Relaxed structures: HfSnS2Te2

Biaxial strain was applied to HfSnS2Te2 in the (0001) plane. Positive strain is tensile. The atoms and the rest of the lattice relaxed, so that the only stress is the imposed one.

HfSnS2Te2 (P3m1), -1% biaxial strain in the (0001) plane, relaxed in PBE+D3(BJ) (VASP):
{"group": "P3m1", "cell": {"a": 3.755, "c": 12.771}, "sites": [["Hf", "1c", "2/3", "1/3", 0.1123], ["S", "1a", 0, 0, 0.0098], ["S", "1a", 0, 0, 0.4948], ["Sn", "1b", "1/3", "2/3", 0.609], ["Te", "1b", "1/3", "2/3", 0.2615], ["Te", "1c", "2/3", "1/3", 0.7627]]}

HfSnS2Te2 (P3m1), -0.5% biaxial strain in the (0001) plane, relaxed in PBE+D3(BJ) (VASP):
{"group": "P3m1", "cell": {"a": 3.774, "c": 12.726}, "sites": [["Hf", "1c", "2/3", "1/3", 0.1121], ["S", "1a", 0, 0, 0.0101], ["S", "1a", 0, 0, 0.4951], ["Sn", "1b", "1/3", "2/3", 0.6092], ["Te", "1b", "1/3", "2/3", 0.2612], ["Te", "1c", "2/3", "1/3", 0.7622]]}

HfSnS2Te2 (P3m1), +0.5% biaxial strain in the (0001) plane, relaxed in PBE+D3(BJ) (VASP):
{"group": "P3m1", "cell": {"a": 3.812, "c": 12.633}, "sites": [["Hf", "1c", "2/3", "1/3", 0.1116], ["S", "1a", 0, 0, 0.0107], ["S", "1a", 0, 0, 0.4957], ["Sn", "1b", "1/3", "2/3", 0.6099], ["Te", "1b", "1/3", "2/3", 0.2606], ["Te", "1c", "2/3", "1/3", 0.7615]]}

HfSnS2Te2 (P3m1), +1% biaxial strain in the (0001) plane, relaxed in PBE+D3(BJ) (VASP):
{"group": "P3m1", "cell": {"a": 3.831, "c": 12.58}, "sites": [["Hf", "1c", "2/3", "1/3", 0.1113], ["S", "1a", 0, 0, 0.0109], ["S", "1a", 0, 0, 0.496], ["Sn", "1b", "1/3", "2/3", 0.6103], ["Te", "1b", "1/3", "2/3", 0.2604], ["Te", "1c", "2/3", "1/3", 0.7612]]}

HfSnS2Te2 (P3m1), +1% biaxial strain in the (0001) plane, other dimensions held, relaxed in PBE+D3(BJ) (VASP):
{"group": "P3m1", "cell": {"a": 3.831, "c": 12.678}, "sites": [["Hf", "1c", "2/3", "1/3", 0.1115], ["S", "1a", 0, 0, 0.0118], ["S", "1a", 0, 0, 0.4966], ["Sn", "1b", "1/3", "2/3", 0.6102], ["Te", "1b", "1/3", "2/3", 0.2596], ["Te", "1c", "2/3", "1/3", 0.7603]]}
